Relaxed structures: WCu4Al3

In WCu4Al3, every Cu atom was replaced by Rh, Ir or Pt. Each began in the structure of WCu4Al3, and the atoms and the lattice relaxed within its symmetry.

WCu4Al3 (P4/mmm), relaxed in r2SCAN (our DFT code):
{"group": "P4/mmm", "cell": {"a": 2.784, "c": 13.417}, "sites": [["Al", "1a", 0, 0, 0], ["Al", "2g", 0, 0, 0.2451], ["Cu", "2h", 0.5, 0.5, 0.1223], ["Cu", "2h", 0.5, 0.5, 0.3619], ["W", "1b", 0, 0, 0.5]]}

WCu4Al3 (P4/mmm), relaxed in PBEsol (our DFT code):
{"group": "P4/mmm", "cell": {"a": 2.773, "c": 13.45}, "sites": [["Al", "1a", 0, 0, 0], ["Al", "2g", 0, 0, 0.2456], ["Cu", "2h", 0.5, 0.5, 0.1225], ["Cu", "2h", 0.5, 0.5, 0.3631], ["W", "1b", 0, 0, 0.5]]}

WCu4Al3 (P4/mmm), relaxed in optB88-vdW (VASP):
{"group": "P4/mmm", "cell": {"a": 2.794, "c": 13.735}, "sites": [["Al", "1a", 0, 0, 0], ["Al", "2g", 0, 0, 0.245], ["Cu", "2h", 0.5, 0.5, 0.1221], ["Cu", "2h", 0.5, 0.5, 0.3626], ["W", "1b", 0, 0, 0.5]]}

WCu4Al3 (P4/mmm), relaxed in r2SCAN-L (VASP):
{"group": "P4/mmm", "cell": {"a": 2.775, "c": 13.646}, "sites": [["Al", "1a", 0, 0, 0], ["Al", "2g", 0, 0, 0.2445], ["Cu", "2h", 0.5, 0.5, 0.1218], ["Cu", "2h", 0.5, 0.5, 0.3616], ["W", "1b", 0, 0, 0.5]]}

WCu4Al3 (P4/mmm), relaxed in r2SCAN+SOC (our DFT code):
{"group": "P4/mmm", "cell": {"a": 2.783, "c": 13.434}, "sites": [["Al", "1a", 0, 0, 0], ["Al", "2g", 0, 0, 0.2451], ["Cu", "2h", 0.5, 0.5, 0.1222], ["Cu", "2h", 0.5, 0.5, 0.362], ["W", "1b", 0, 0, 0.5]]}

WCu4Al3 (P4/mmm), relaxed in HSE06 (our DFT code) (doubtful: it relaxed to a cell whose proportions differ from the given one's by over 8%):
{"group": "P4/mmm", "cell": {"a": 2.892, "c": 12.559}, "sites": [["Al", "1a", 0, 0, 0], ["Al", "2g", 0, 0, 0.2481], ["Cu", "2h", 0.5, 0.5, 0.1242], ["Cu", "2h", 0.5, 0.5, 0.3599], ["W", "1b", 0, 0, 0.5]]}

WCu4Al3 (P4/mmm), relaxed in HSE12+SOC (our DFT code) (doubtful: it relaxed to a cell whose proportions differ from the given one's by over 8%):
{"group": "P4/mmm", "cell": {"a": 2.892, "c": 12.537}, "sites": [["Al", "1a", 0, 0, 0], ["Al", "2g", 0, 0, 0.2481], ["Cu", "2h", 0.5, 0.5, 0.1241], ["Cu", "2h", 0.5, 0.5, 0.3594], ["W", "1b", 0, 0, 0.5]]}

WRh4Al3 (P4/mmm), relaxed in PBEsol (our DFT code):
{"group": "P4/mmm", "cell": {"a": 2.884, "c": 12.909}, "sites": [["Al", "1a", 0, 0, 0], ["Al", "2g", 0, 0, 0.238], ["Rh", "2h", 0.5, 0.5, 0.1178], ["Rh", "2h", 0.5, 0.5, 0.3575], ["W", "1b", 0, 0, 0.5]]}

WRh4Al3 (P4/mmm), relaxed in r2SCAN+SOC (our DFT code):
{"group": "P4/mmm", "cell": {"a": 2.894, "c": 12.922}, "sites": [["Al", "1a", 0, 0, 0], ["Al", "2g", 0, 0, 0.2376], ["Rh", "2h", 0.5, 0.5, 0.1175], ["Rh", "2h", 0.5, 0.5, 0.3563], ["W", "1b", 0, 0, 0.5]]}

WRh4Al3 (P4/mmm), relaxed in HSE06 (our DFT code):
{"group": "P4/mmm", "cell": {"a": 2.881, "c": 12.886}, "sites": [["Al", "1a", 0, 0, 0], ["Al", "2g", 0, 0, 0.2376], ["Rh", "2h", 0.5, 0.5, 0.1173], ["Rh", "2h", 0.5, 0.5, 0.3554], ["W", "1b", 0, 0, 0.5]]}

WRh4Al3 (P4/mmm), relaxed in HSE12+SOC (our DFT code):
{"group": "P4/mmm", "cell": {"a": 2.876, "c": 12.871}, "sites": [["Al", "1a", 0, 0, 0], ["Al", "2g", 0, 0, 0.2374], ["Rh", "2h", 0.5, 0.5, 0.1171], ["Rh", "2h", 0.5, 0.5, 0.3547], ["W", "1b", 0, 0, 0.5]]}

WIr4Al3 (P4/mmm), relaxed in PBEsol (our DFT code):
{"group": "P4/mmm", "cell": {"a": 2.882, "c": 13.19}, "sites": [["Al", "1a", 0, 0, 0], ["Al", "2g", 0, 0, 0.238], ["Ir", "2h", 0.5, 0.5, 0.1187], ["Ir", "2h", 0.5, 0.5, 0.3594], ["W", "1b", 0, 0, 0.5]]}

WIr4Al3 (P4/mmm), relaxed in r2SCAN+SOC (our DFT code):
{"group": "P4/mmm", "cell": {"a": 2.901, "c": 13.061}, "sites": [["Al", "1a", 0, 0, 0], ["Al", "2g", 0, 0, 0.2373], ["Ir", "2h", 0.5, 0.5, 0.1175], ["Ir", "2h", 0.5, 0.5, 0.3564], ["W", "1b", 0, 0, 0.5]]}

WIr4Al3 (P4/mmm), relaxed in HSE06 (our DFT code):
{"group": "P4/mmm", "cell": {"a": 2.898, "c": 12.964}, "sites": [["Al", "1a", 0, 0, 0], ["Al", "2g", 0, 0, 0.2369], ["Ir", "2h", 0.5, 0.5, 0.1172], ["Ir", "2h", 0.5, 0.5, 0.3561], ["W", "1b", 0, 0, 0.5]]}

WIr4Al3 (P4/mmm), relaxed in HSE12+SOC (our DFT code):
{"group": "P4/mmm", "cell": {"a": 2.893, "c": 12.95}, "sites": [["Al", "1a", 0, 0, 0], ["Al", "2g", 0, 0, 0.2369], ["Ir", "2h", 0.5, 0.5, 0.1172], ["Ir", "2h", 0.5, 0.5, 0.3554], ["W", "1b", 0, 0, 0.5]]}

WPt4Al3 (P4/mmm), unstable to distortion according to a learned potential, relaxed in PBEsol (our DFT code):
{"group": "P4/mmm", "cell": {"a": 2.797, "c": 14.763}, "sites": [["Al", "1a", 0, 0, 0], ["Al", "2g", 0, 0, 0.2451], ["Pt", "2h", 0.5, 0.5, 0.1209], ["Pt", "2h", 0.5, 0.5, 0.3651], ["W", "1b", 0, 0, 0.5]]}

WPt4Al3 (P4/mmm), unstable to distortion according to a learned potential, relaxed in optB88-vdW (VASP):
{"group": "P4/mmm", "cell": {"a": 2.857, "c": 14.631}, "sites": [["Al", "1a", 0, 0, 0], ["Al", "2g", 0, 0, 0.2443], ["Pt", "2h", 0.5, 0.5, 0.1205], ["Pt", "2h", 0.5, 0.5, 0.3635], ["W", "1b", 0, 0, 0.5]]}

WPt4Al3 (P4/mmm), unstable to distortion according to a learned potential, relaxed in r2SCAN-L (VASP):
{"group": "P4/mmm", "cell": {"a": 2.832, "c": 14.715}, "sites": [["Al", "1a", 0, 0, 0], ["Al", "2g", 0, 0, 0.2443], ["Pt", "2h", 0.5, 0.5, 0.1205], ["Pt", "2h", 0.5, 0.5, 0.363], ["W", "1b", 0, 0, 0.5]]}

WPt4Al3 (P4/mmm), unstable to distortion according to a learned potential, relaxed in r2SCAN+SOC (our DFT code):
{"group": "P4/mmm", "cell": {"a": 2.796, "c": 14.862}, "sites": [["Al", "1a", 0, 0, 0], ["Al", "2g", 0, 0, 0.2447], ["Pt", "2h", 0.5, 0.5, 0.1206], ["Pt", "2h", 0.5, 0.5, 0.3642], ["W", "1b", 0, 0, 0.5]]}

WPt4Al3 (P4/mmm), unstable to distortion according to a learned potential, relaxed in HSE06 (our DFT code):
{"group": "P4/mmm", "cell": {"a": 2.788, "c": 14.89}, "sites": [["Al", "1a", 0, 0, 0], ["Al", "2g", 0, 0, 0.245], ["Pt", "2h", 0.5, 0.5, 0.1206], ["Pt", "2h", 0.5, 0.5, 0.3639], ["W", "1b", 0, 0, 0.5]]}

WPt4Al3 (P4/mmm), unstable to distortion according to a learned potential, relaxed in HSE12+SOC (our DFT code):
{"group": "P4/mmm", "cell": {"a": 2.781, "c": 14.89}, "sites": [["Al", "1a", 0, 0, 0], ["Al", "2g", 0, 0, 0.2448], ["Pt", "2h", 0.5, 0.5, 0.1205], ["Pt", "2h", 0.5, 0.5, 0.3637], ["W", "1b", 0, 0, 0.5]]}

WIr4Al3 (P4/mmm), held on the lattice of WCu4Al3, relaxed in r2SCAN (our DFT code):
{"group": "P4/mmm", "cell": {"a": 2.784, "c": 13.419}, "sites": [["Al", "1a", 0, 0, 0], ["Al", "2g", 0, 0, 0.238], ["Ir", "2h", 0.5, 0.5, 0.1197], ["Ir", "2h", 0.5, 0.5, 0.3602], ["W", "1b", 0, 0, 0.5]]}

WIr4Al3 (P4/mmm), held on the lattice of WCu4Al3, relaxed in PBEsol (our DFT code):
{"group": "P4/mmm", "cell": {"a": 2.773, "c": 13.45}, "sites": [["Al", "1a", 0, 0, 0], ["Al", "2g", 0, 0, 0.2387], ["Ir", "2h", 0.5, 0.5, 0.1202], ["Ir", "2h", 0.5, 0.5, 0.3618], ["W", "1b", 0, 0, 0.5]]}

WIr4Al3 (P4/mmm), held on the lattice of WCu4Al3, relaxed in r2SCAN+SOC (our DFT code):
{"group": "P4/mmm", "cell": {"a": 2.783, "c": 13.435}, "sites": [["Al", "1a", 0, 0, 0], ["Al", "2g", 0, 0, 0.2382], ["Ir", "2h", 0.5, 0.5, 0.1199], ["Ir", "2h", 0.5, 0.5, 0.3604], ["W", "1b", 0, 0, 0.5]]}

WIr4Al3 (P4/mmm), held on the lattice of WCu4Al3, relaxed in HSE06 (our DFT code) (doubtful: it relaxed to a cell whose proportions differ from the given one's by over 8%):
{"group": "P4/mmm", "cell": {"a": 2.892, "c": 12.559}, "sites": [["Al", "1a", 0, 0, 0], ["Al", "2g", 0, 0, 0.2365], ["Ir", "2h", 0.5, 0.5, 0.1169], ["Ir", "2h", 0.5, 0.5, 0.3547], ["W", "1b", 0, 0, 0.5]]}

WIr4Al3 (P4/mmm), held on the lattice of WCu4Al3, relaxed in HSE12+SOC (our DFT code) (doubtful: it relaxed to a cell whose proportions differ from the given one's by over 8%):
{"group": "P4/mmm", "cell": {"a": 2.892, "c": 12.551}, "sites": [["Al", "1a", 0, 0, 0], ["Al", "2g", 0, 0, 0.2366], ["Ir", "2h", 0.5, 0.5, 0.117], ["Ir", "2h", 0.5, 0.5, 0.354], ["W", "1b", 0, 0, 0.5]]}
